Relaxed structures: InGa2AlO6

In InGa2AlO6, one In atom in 4 was replaced by Zn, Ge or Cd. All runs used one cell of 40 atoms, in which the atoms and the lattice relaxed.

Zn substituting for In in InGa2AlO6 (R3), 1 in 4, spin-polarized, relaxed in PBE (VASP):
{"group": "R3", "cell": {"a": 10.224, "c": 13.776}, "sites": [["Al", "3a", 0, 0, 0.6501], ["Al", "9b", 0.0018, 0.5003, 0.6517], ["Ga", "3a", 0, 0, 0.3455], ["Ga", "3a", 0, 0, 0.8608], ["Ga", "9b", 0.0064, 0.5037, 0.8604], ["Ga", "9b", 0.1671, 0.8308, 0.6873], ["In", "9b", 0.0021, 0.5011, 0.1394], ["O", "9b", 0.0063, 0.1709, 0.5863], ["O", "9b", 0.0097, 0.671, 0.5877], ["O", "9b", 0.0129, 0.3629, 0.7454], ["O", "9b", 0.013, 0.8631, 0.7455], ["O", "9b", 0.0184, 0.8264, 0.0812], ["O", "9b", 0.163, 0.4911, 0.5869], ["O", "9b", 0.1632, 0.0066, 0.2535], ["O", "9b", 0.1795, 0.6976, 0.0776], ["Zn", "3a", 0, 0, 0.1353]]}

Ge substituting for In in InGa2AlO6 (R3), 1 in 4, relaxed in PBE (VASP):
{"group": "R3", "cell": {"a": 10.239, "c": 13.806}, "sites": [["Al", "3a", 0, 0, 0.6509], ["Al", "9b", 0.0006, 0.499, 0.6506], ["Ga", "3a", 0, 0, 0.3508], ["Ga", "3a", 0, 0, 0.8607], ["Ga", "9b", 0.0018, 0.5015, 0.8611], ["Ga", "9b", 0.1671, 0.3352, 0.6856], ["Ge", "3a", 0, 0, 0.1397], ["In", "9b", 0.1663, 0.3334, 0.4717], ["O", "9b", 0.0078, 0.1711, 0.5865], ["O", "9b", 0.0103, 0.6706, 0.5882], ["O", "9b", 0.0124, 0.3639, 0.7446], ["O", "9b", 0.0144, 0.8638, 0.7455], ["O", "9b", 0.0152, 0.8303, 0.0819], ["O", "9b", 0.16, 0.0048, 0.2522], ["O", "9b", 0.1621, 0.491, 0.5863], ["O", "9b", 0.178, 0.6984, 0.0784]]}

Cd substituting for In in InGa2AlO6 (R3), 1 in 4, spin-polarized, relaxed in PBE (VASP):
{"group": "R3", "cell": {"a": 10.28, "c": 13.843}, "sites": [["Al", "3a", 0, 0, 0.6514], ["Al", "9b", 0.0002, 0.5005, 0.6513], ["Cd", "3a", 0, 0, 0.1338], ["Ga", "3a", 0, 0, 0.3477], ["Ga", "3a", 0, 0, 0.8613], ["Ga", "9b", 0.0012, 0.5003, 0.3521], ["Ga", "9b", 0.0016, 0.5002, 0.8607], ["In", "9b", 0.001, 0.501, 0.1386], ["O", "9b", 0.0078, 0.671, 0.5857], ["O", "9b", 0.0089, 0.1716, 0.5872], ["O", "9b", 0.0122, 0.8637, 0.7456], ["O", "9b", 0.014, 0.3641, 0.7467], ["O", "9b", 0.0184, 0.813, 0.0781], ["O", "9b", 0.1632, 0.4915, 0.5877], ["O", "9b", 0.1651, 0.0035, 0.2564], ["O", "9b", 0.1811, 0.6967, 0.0785]]}
